Relaxed structures: PbCdSe2

One point defect at a time was put into PbCdSe2: Se vacancy (site 2 of 4); Cd-on-Pb antisite (site 2 of 2). The perfect cell has 32 atoms. Its lattice was held, and the atoms relaxed.

PbCdSe2 (P3m1), relaxed in rev-vdW-DF2 (VASP):
{"group": "P3m1", "cell": {"a": 4.179, "c": 15.069}, "sites": [["Cd", "1a", 0, 0, 0.3209], ["Cd", "1b", "1/3", "2/3", 0.8426], ["Pb", "1a", 0, 0, 0.5618], ["Pb", "1b", "1/3", "2/3", 0.0818], ["Se", "1b", "1/3", "2/3", 0.4052], ["Se", "1b", "1/3", "2/3", 0.669], ["Se", "1c", "2/3", "1/3", 0.1951], ["Se", "1c", "2/3", "1/3", 0.9237]]}

PbCdSe2 (P3m1), relaxed in LDA (CP2K):
{"group": "P3m1", "cell": {"a": 4.091, "c": 14.777}, "sites": [["Cd", "1a", 0, 0, 0.6791], ["Cd", "1b", "1/3", "2/3", 0.1573], ["Pb", "1a", 0, 0, 0.4375], ["Pb", "1b", "1/3", "2/3", 0.9174], ["Se", "1b", "1/3", "2/3", 0.3319], ["Se", "1b", "1/3", "2/3", 0.5949], ["Se", "1c", "2/3", "1/3", 0.0765], ["Se", "1c", "2/3", "1/3", 0.8053]]}

A neutral Se vacancy (site 2 of 4) in PbCdSe2 (P3m1), 32-atom cell, relaxed in rev-vdW-DF2 (VASP):
{"group": "P3m1", "cell": {"a": 8.357, "c": 15.069}, "sites": [["Cd", "1b", "1/3", "2/3", 0.1618], ["Cd", "1c", "2/3", "1/3", 0.6818], ["Cd", "3d", 0.1651, 0.3301, 0.6768], ["Cd", "3d", 0.2606, 0.1303, 0.1476], ["Pb", "1b", "1/3", "2/3", 0.935], ["Pb", "1c", "2/3", "1/3", 0.4292], ["Pb", "3d", 0.1628, 0.3256, 0.4347], ["Pb", "3d", 0.3387, 0.1693, 0.9189], ["Se", "1a", 0, 0, 0.8083], ["Se", "1b", "1/3", "2/3", 0.3349], ["Se", "1b", "1/3", "2/3", 0.6003], ["Se", "3d", 0.331, 0.1655, 0.3241], ["Se", "3d", 0.3363, 0.1681, 0.5952], ["Se", "3d", 0.5017, 0.0034, 0.0833], ["Se", "3d", 0.5019, 0.0037, 0.8102]]}

A neutral Se vacancy (site 2 of 4) in PbCdSe2 (P3m1), 32-atom cell, relaxed in LDA (CP2K):
{"group": "P3m1", "cell": {"a": 8.181, "c": 14.777}, "sites": [["Cd", "1a", 0, 0, 0.683], ["Cd", "1c", "2/3", "1/3", 0.1624], ["Cd", "3d", 0.004, 0.502, 0.6767], ["Cd", "3d", 0.2055, 0.4109, 0.1456], ["Pb", "1a", 0, 0, 0.4271], ["Pb", "1c", "2/3", "1/3", 0.9365], ["Pb", "3d", 0.009, 0.5045, 0.4335], ["Pb", "3d", 0.1647, 0.3294, 0.9187], ["Se", "1b", "1/3", "2/3", 0.8079], ["Se", "1c", "2/3", "1/3", 0.3363], ["Se", "1c", "2/3", "1/3", 0.6014], ["Se", "3d", 0.1646, 0.3293, 0.5953], ["Se", "3d", 0.1684, 0.3367, 0.3237], ["Se", "3d", 0.3286, 0.1643, 0.8118], ["Se", "3d", 0.3293, 0.1646, 0.0844]]}

A neutral Cd-on-Pb antisite (site 2 of 2) in PbCdSe2 (P3m1), 32-atom cell, relaxed in rev-vdW-DF2 (VASP):
{"group": "P3m1", "cell": {"a": 8.357, "c": 15.069}, "sites": [["Cd", "1a", 0, 0, 0.1388], ["Cd", "1a", 0, 0, 0.8212], ["Cd", "1b", "1/3", "2/3", 0.6824], ["Cd", "3d", 0.0047, 0.5024, 0.1639], ["Cd", "3d", 0.3594, 0.1797, 0.6775], ["Pb", "1b", "1/3", "2/3", 0.4428], ["Pb", "3d", 0.3216, 0.1608, 0.4356], ["Pb", "3d", 0.5033, 0.0065, 0.9306], ["Se", "1a", 0, 0, 0.3193], ["Se", "1a", 0, 0, 0.622], ["Se", "1c", "2/3", "1/3", 0.0891], ["Se", "1c", "2/3", "1/3", 0.8002], ["Se", "3d", 0.0064, 0.5032, 0.5901], ["Se", "3d", 0.1723, 0.3445, 0.0786], ["Se", "3d", 0.1821, 0.3643, 0.8154], ["Se", "3d", 0.5014, 0.0028, 0.3364]]}

A neutral Cd-on-Pb antisite (site 2 of 2) in PbCdSe2 (P3m1), 32-atom cell, relaxed in LDA (CP2K):
{"group": "P3m1", "cell": {"a": 8.181, "c": 14.777}, "sites": [["Cd", "1a", 0, 0, 0.1377], ["Cd", "1a", 0, 0, 0.8179], ["Cd", "1b", "1/3", "2/3", 0.6836], ["Cd", "3d", 0.0043, 0.5022, 0.1642], ["Cd", "3d", 0.3594, 0.1797, 0.6771], ["Pb", "1b", "1/3", "2/3", 0.4432], ["Pb", "3d", 0.3215, 0.1608, 0.4347], ["Pb", "3d", 0.5034, 0.0069, 0.9298], ["Se", "1a", 0, 0, 0.3194], ["Se", "1a", 0, 0, 0.6219], ["Se", "1c", "2/3", "1/3", 0.09], ["Se", "1c", "2/3", "1/3", 0.8003], ["Se", "3d", 0.0073, 0.5037, 0.59], ["Se", "3d", 0.1727, 0.3454, 0.0788], ["Se", "3d", 0.1836, 0.3671, 0.8165], ["Se", "3d", 0.5012, 0.0024, 0.3375]]}
